Relaxed structures: SiO2

Biaxial strain was applied to SiO2 in the (0001) plane. Positive strain is tensile. The atoms and the rest of the lattice relaxed, so that the only stress is the imposed one.

SiO2 (P6222), -1.2% biaxial strain in the (0001) plane, relaxed in PBE (VASP):
{"group": "P6_222", "cell": {"a": 5.046, "c": 5.667}, "sites": [["O", "6j", 0.2071, 0.4142, 0.5], ["Si", "3c", 0, 0.5, "2/3"]]}

SiO2 (P6222), +1.2% biaxial strain in the (0001) plane, relaxed in PBE (VASP):
{"group": "P6_222", "cell": {"a": 5.169, "c": 5.507}, "sites": [["O", "6j", 0.2093, 0.4185, 0.5], ["Si", "3c", 0, 0.5, "2/3"]]}

SiO2 (P6222), +2.4% biaxial strain in the (0001) plane, relaxed in PBE (VASP):
{"group": "P6_222", "cell": {"a": 5.23, "c": 5.425}, "sites": [["O", "6j", 0.2101, 0.4203, 0.5], ["Si", "3c", 0, 0.5, "2/3"]]}

SiO2 (P6222), +2.4% biaxial strain in the (0001) plane, other dimensions held, relaxed in PBE (VASP):
{"group": "P6_222", "cell": {"a": 5.23, "c": 5.588}, "sites": [["O", "6j", 0.212, 0.4241, 0.5], ["Si", "3c", 0, 0.5, "2/3"]]}
